Hexagonal DyFe3Al2 from first principles

The starting structure is that of SmCo3Ga2 (Cmmm), with Sm replaced by Dy, Co replaced by Fe, and Ga replaced by Al.

Method
VASP relaxed the atoms and the lattice in PBE, with PBE PAW potentials (Al, Fe_pv, Dy_3), a 520 eV cutoff, Gaussian smearing of 0.1 eV and 4×4×7 k-points along the computed cell's own vectors. The spins are collinear and spin–orbit coupling is left out, so no moment has an orbital part. An atom's moment is the part within a sphere round it, so the atoms' moments needn't add up to the cell's. In a test, such moments on V to Ni lay typically 0.2 to 0.4 μB from measured ordered moments.

Computing times, on virtual CPUs of a shared Intel Xeon server
Method | k-points | Work | Runs | Total CPU time
PBE (VASP) | 4×4×7 | 1 cell of 18 atoms, relaxed | 4 | 5.8 h
A total includes any relaxation, mostly from another method's geometry, and further runs for band edges, spin states, other properties or references, whose cells and meshes can differ.

The 4f electrons of Dy are frozen in the core, as in Dy³⁺, so no computed moment includes theirs. By Hund's rules the free ion has 10 μB, from spin and orbit together, and a crystal's field can lower that. The PBE formation energy is against the pure elements, each relaxed by the same method, and has no fitted corrections. In a test on known compounds, such values lay typically 0.05 eV per atom from measured enthalpies, and over 0.18 in one case of ten. It doesn't show whether the crystal is stable against other compounds.

Structure
The crystal is hexagonal, P6/mmm (No. 191), with a = 8.891 Å, c = 4.064 Å. These and the sites are of the conventional cell, and the computed one has 18 atoms.

Element | Site | Position | Spin moment in PBE, without the 4f electrons of Dy (μB)
Al | 6k | 0, 0.3139, 1/2 | −0.04
Fe | 3f | 0, 1/2, 0 | 1.94
Fe | 6l | 0.1829, 0.3659, 0 | 1.78
Dy | 1a | 0, 0, 0 | −0.21
Dy | 2d | 1/3, 2/3, 1/2 | −0.29

Results
Property | Method and value
Net spin moment of the 18-atom cell, without the 4f electrons of Dy | PBE gives 14.88 μB
Formation energy | PBE gives −0.273 eV/atom
Volume | PBE gives 15.46 Å³ per atom

In PBE the state given has parallel spins, and no gap or one of under 0.1 eV. Its spins started with sizes of 3 μB on Fe. The crystal was first relaxed from a start with parallel spins, and two other patterns of signs were then tried at that geometry. Both ended with much the same moments as the first. An order that wasn't tried may lie lower. The relaxation kept the symmetry of the atoms and their starting spins. Any distortions of under 0.02 Å were then averaged out. The crystal started in the space group Cmmm and ended in P6/mmm.